Relaxed structures: GaS

A uniaxial stress strained GaS along [11-20]. Positive strain is tensile. The atoms and the rest of the lattice relaxed, so that the only stress is the imposed one.

GaS (P63/mmc), relaxed in HSE06+D3 (VASP):
{"group": "P6_3/mmc", "cell": {"a": 3.584, "c": 15.802}, "sites": [["Ga", "4e", 0, 0, 0.1723], ["S", "4f", "1/3", "2/3", 0.1049]]}

GaS (P63/mmc), -1.5% uniaxial strain along [11-20], relaxed in HSE06+D3 (VASP):
{"group": "Cmcm", "cell": {"a": 3.53, "b": 6.228, "c": 15.848}, "sites": [["Ga", "8f", 0, 0.0014, 0.1726], ["S", "8f", 0, 0.333, 0.1048]]}

GaS (P63/mmc), -1.5% uniaxial strain along [11-20], relaxed in rev-vdW-DF2 (VASP):
{"group": "Cmcm", "cell": {"a": 3.551, "b": 6.265, "c": 15.466}, "sites": [["Ga", "8f", 0, 0.0023, 0.1707], ["S", "8f", 0, 0.3339, 0.0997]]}

GaS (P63/mmc), -1.5% uniaxial strain along [11-20], relaxed in r2SCAN+D3(BJ) (VASP):
{"group": "Cmcm", "cell": {"a": 3.524, "b": 6.217, "c": 15.532}, "sites": [["Ga", "8f", 0, 0.0007, 0.6717], ["S", "8f", 0, 0.3309, 0.1021]]}

GaS (P63/mmc), -0.75% uniaxial strain along [11-20], relaxed in HSE06+D3 (VASP):
{"group": "Cmcm", "cell": {"a": 3.557, "b": 6.22, "c": 15.863}, "sites": [["Ga", "8f", 0, 0.0011, 0.1726], ["S", "8f", 0, 0.3335, 0.1052]]}

GaS (P63/mmc), -0.75% uniaxial strain along [11-20], relaxed in rev-vdW-DF2 (VASP):
{"group": "Cmcm", "cell": {"a": 3.578, "b": 6.254, "c": 15.431}, "sites": [["Ga", "8f", 0, 0.0012, 0.1706], ["S", "8f", 0, 0.3336, 0.0996]]}

GaS (P63/mmc), -0.75% uniaxial strain along [11-20], relaxed in r2SCAN+D3(BJ) (VASP):
{"group": "Cmcm", "cell": {"a": 3.55, "b": 6.206, "c": 15.509}, "sites": [["Ga", "8f", 0, 0.0005, 0.6715], ["S", "8f", 0, 0.332, 0.1022]]}

GaS (P63/mmc), +0.75% uniaxial strain along [11-20], relaxed in HSE06+D3 (VASP):
{"group": "Cmcm", "cell": {"a": 3.611, "b": 6.199, "c": 15.799}, "sites": [["Ga", "8f", 0, 0.0006, 0.1723], ["S", "8f", 0, 0.3336, 0.6052]]}

GaS (P63/mmc), +0.75% uniaxial strain along [11-20], relaxed in rev-vdW-DF2 (VASP):
{"group": "Cmcm", "cell": {"a": 3.632, "b": 6.233, "c": 15.383}, "sites": [["Ga", "8f", 0, 0.0012, 0.1703], ["S", "8f", 0, 0.333, 0.5998]]}

GaS (P63/mmc), +0.75% uniaxial strain along [11-20], relaxed in r2SCAN+D3(BJ) (VASP):
{"group": "Cmcm", "cell": {"a": 3.604, "b": 6.185, "c": 15.453}, "sites": [["Ga", "8f", 0, 0.0002, 0.6713], ["S", "8f", 0, 0.3344, 0.6023]]}

GaS (P63/mmc), +1.5% uniaxial strain along [11-20], relaxed in HSE06+D3 (VASP):
{"group": "Cmcm", "cell": {"a": 3.638, "b": 6.187, "c": 15.759}, "sites": [["Ga", "8f", 0, 0.0015, 0.1721], ["S", "8f", 0, 0.3336, 0.6051]]}

GaS (P63/mmc), +1.5% uniaxial strain along [11-20], relaxed in rev-vdW-DF2 (VASP):
{"group": "Cmcm", "cell": {"a": 3.659, "b": 6.222, "c": 15.346}, "sites": [["Ga", "8f", 0, 0.0024, 0.1701], ["S", "8f", 0, 0.3327, 0.5997]]}

GaS (P63/mmc), +1.5% uniaxial strain along [11-20], relaxed in r2SCAN+D3(BJ) (VASP):
{"group": "Cmcm", "cell": {"a": 3.631, "b": 6.175, "c": 15.435}, "sites": [["Ga", "8f", 0, 0.0002, 0.6711], ["S", "8f", 0, 0.3352, 0.6024]]}

GaS (P63/mmc), +1.5% uniaxial strain along [11-20], other dimensions held, relaxed in HSE06+D3 (VASP):
{"group": "Cmcm", "cell": {"a": 3.638, "b": 6.208, "c": 15.805}, "sites": [["Ga", "8f", 0, 0.0008, 0.1723], ["S", "8f", 0, 0.3339, 0.6057]]}

GaS (P63/mmc), +1.5% uniaxial strain along [11-20], other dimensions held, relaxed in rev-vdW-DF2 (VASP):
{"group": "Cmcm", "cell": {"a": 3.659, "b": 6.244, "c": 15.409}, "sites": [["Ga", "8f", 0, 0.0019, 0.1703], ["S", "8f", 0, 0.3328, 0.6004]]}

GaS (P63/mmc), +1.5% uniaxial strain along [11-20], other dimensions held, relaxed in r2SCAN+D3(BJ) (VASP):
{"group": "Cmcm", "cell": {"a": 3.631, "b": 6.196, "c": 15.487}, "sites": [["Ga", "8f", 0, 0.0001, 0.1714], ["S", "8f", 0, 0.3345, 0.603]]}
